Relaxed structures: Ni9SiSb2

One point defect at a time was put into Ni9SiSb2: Si vacancy; Sb vacancy. The perfect cell has 48 atoms. Its lattice was held, and the atoms relaxed.

Ni9SiSb2 (P4/mmm), relaxed in r2SCAN:
{"group": "P4/mmm", "cell": {"a": 3.631, "c": 10.787}, "sites": [["Ni", "1a", 0, 0, 0], ["Ni", "2e", 0, 0.5, 0.5], ["Ni", "2g", 0, 0, 0.3267], ["Ni", "4i", 0, 0.5, 0.1507], ["Sb", "2h", 0.5, 0.5, 0.3258], ["Si", "1c", 0.5, 0.5, 0]]}

Ni9SiSb2 (P4/mmm), relaxed in PBEsol:
{"group": "P4/mmm", "cell": {"a": 3.62, "c": 10.763}, "sites": [["Ni", "1a", 0, 0, 0], ["Ni", "2e", 0, 0.5, 0.5], ["Ni", "2g", 0, 0, 0.3269], ["Ni", "4i", 0, 0.5, 0.1514], ["Sb", "2h", 0.5, 0.5, 0.326], ["Si", "1c", 0.5, 0.5, 0]]}

A neutral Si vacancy in Ni9SiSb2 (P4/mmm), 48-atom cell, relaxed in r2SCAN:
{"group": "I4/mmm", "cell": {"a": 7.262, "c": 21.574}, "sites": [["Ni", "8h", 0.2448, 0.2448, 0], ["Ni", "16m", 0.25, 0.25, 0.3357], ["Ni", "16n", 0, 0.2481, 0.0767], ["Ni", "16n", 0, 0.25, 0.251], ["Ni", "16n", 0, 0.2522, 0.4266], ["Sb", "4e", 0, 0, 0.1641], ["Sb", "4e", 0, 0, 0.3416], ["Sb", "8g", 0, 0.5, 0.1613], ["Si", "2a", 0, 0, 0], ["Si", "4c", 0, 0.5, 0]]}

A neutral Si vacancy in Ni9SiSb2 (P4/mmm), 48-atom cell, relaxed in PBEsol:
{"group": "I4/mmm", "cell": {"a": 7.241, "c": 21.527}, "sites": [["Ni", "8h", 0.2446, 0.2446, 0.5], ["Ni", "16m", 0.2499, 0.2499, 0.1644], ["Ni", "16n", 0, 0.2483, 0.4229], ["Ni", "16n", 0, 0.2502, 0.249], ["Ni", "16n", 0, 0.2511, 0.0735], ["Sb", "4e", 0, 0, 0.1588], ["Sb", "4e", 0, 0, 0.3358], ["Sb", "8g", 0, 0.5, 0.1612], ["Si", "2b", 0, 0, 0.5], ["Si", "4c", 0, 0.5, 0]]}

A neutral Sb vacancy in Ni9SiSb2 (P4/mmm), 48-atom cell, relaxed in r2SCAN:
{"group": "I4mm", "cell": {"a": 7.262, "c": 21.574}, "sites": [["Ni", "8c", 0.2437, 0.2437, 0.4134], ["Ni", "8c", 0.2497, 0.2497, 0.7504], ["Ni", "8c", 0.2499, 0.2499, 0.0866], ["Ni", "8d", 0, 0.244, 0.4972], ["Ni", "8d", 0, 0.2466, 0.3272], ["Ni", "8d", 0, 0.2488, 0], ["Ni", "8d", 0, 0.2491, 0.8258], ["Ni", "8d", 0, 0.2507, 0.674], ["Ni", "8d", 0, 0.2508, 0.1752], ["Sb", "2a", 0, 0, 0.0882], ["Sb", "2a", 0, 0, 0.5849], ["Sb", "2a", 0, 0, 0.9128], ["Sb", "4b", 0, 0.5, 0.0847], ["Sb", "4b", 0, 0.5, 0.4127], ["Si", "2a", 0, 0, 0.2532], ["Si", "2a", 0, 0, 0.7495], ["Si", "4b", 0, 0.5, 0.2524]]}

A neutral Sb vacancy in Ni9SiSb2 (P4/mmm), 48-atom cell, relaxed in PBEsol:
{"group": "I4mm", "cell": {"a": 7.241, "c": 21.527}, "sites": [["Ni", "8c", 0.2431, 0.2431, 0.4136], ["Ni", "8c", 0.2499, 0.2499, 0.7504], ["Ni", "8c", 0.2499, 0.2499, 0.0864], ["Ni", "8d", 0, 0.2437, 0.4972], ["Ni", "8d", 0, 0.246, 0.3277], ["Ni", "8d", 0, 0.2488, 0.9999], ["Ni", "8d", 0, 0.2491, 0.8261], ["Ni", "8d", 0, 0.2508, 0.6737], ["Ni", "8d", 0, 0.251, 0.1747], ["Sb", "2a", 0, 0, 0.088], ["Sb", "2a", 0, 0, 0.5851], ["Sb", "2a", 0, 0, 0.9129], ["Sb", "4b", 0, 0.5, 0.0844], ["Sb", "4b", 0, 0.5, 0.4128], ["Si", "2a", 0, 0, 0.2528], ["Si", "2a", 0, 0, 0.7495], ["Si", "4b", 0, 0.5, 0.2526]]}
